Trigonal LaDyCu2Si2 from first principles

LaDyCu2Si2 was derived from LaYCu2Si2 (P-3m1) by replacing Y by Dy.

How was it computed?
PBEsol: plane-wave DFT (our DFT code), gave the structure
HSE06: hybrid DFT (our DFT code), at the PBEsol geometry

Computing times, on virtual CPUs of a shared AMD EPYC server
Method | k-points | One run
PBEsol (our DFT code) | 11×11×5 | 83 s on 2 CPUs
r2SCAN (VASP) | 11×11×5 | not given
r2SCAN+SOC (VASP) | 11×11×5 | not given
HSE06 (our DFT code) | 9×9×4 | 16 min on 8 CPUs
HISS (our DFT code) | 9×9×4 | 20 min on 8 CPUs
One run is the wall time to compute the 6-atom cell from scratch, at fixed geometry with those k-points, plus any analysis of its bands, orbitals and charges, which differs between methods.

PBEsol: Without U the 4f levels lie too near the Fermi level. HSE06: An open 4f shell can settle in one of several states, which need not be the lowest. HSE06 tends to make a metal's bands too wide and its moments too large, so a GGA is often nearer to measurement. The density of states is a broadened average over interpolated bands, and can be 20% or more from the value at the Fermi level itself. The spins were started parallel, and another order may lie lower. A review of the runs doubts the density of states from PBEsol (FLEUR), as the smearing may have much effect on the result.

Where are the atoms?
{"space_group": "P-3m1 (No. 164)", "abc_angstrom": [4.148, 4.148, 7.765], "angles": [90, 90, 120], "sites": [["Si", "2d", 0.6667, 0.3333, 0.2653], ["Cu", "2d", 0.3333, 0.6667, 0.2749], ["Dy", "1b", 0, 0, 0.5], ["La", "1a", 0, 0, 0]]}

What is known of its stability?
At 0 K, the machine-learned potential SevenNet-0 finds no imaginary vibration in a supercell of 24 atoms.

What does the calculation predict?
Property | Method and value
Formation energy (eV/atom) | PBEsol gives −0.649
Spin moment per atom (μB) | PBEsol gives 0.81, HSE06 gives 0.79
Volume per atom (Å³) | PBEsol gives 19.29
Density of states at E_F (states/eV per atom) | PBEsol gives 1.36, HSE06 gives 0.74

It has no band gap in PBEsol, and the states at the Fermi level are mainly Dy f. It has none in HSE06 or HISS either. In VASP, PBEsol gives a density of states at E_F of 1.47 states/eV per atom. With 15×15×7 k-points in place of 11×11×5, PBEsol gives a density of states at E_F of 1.47 states/eV per atom. All-electron PBEsol in the program FLEUR disagrees on the density of states at E_F, giving 3.08 states/eV per atom.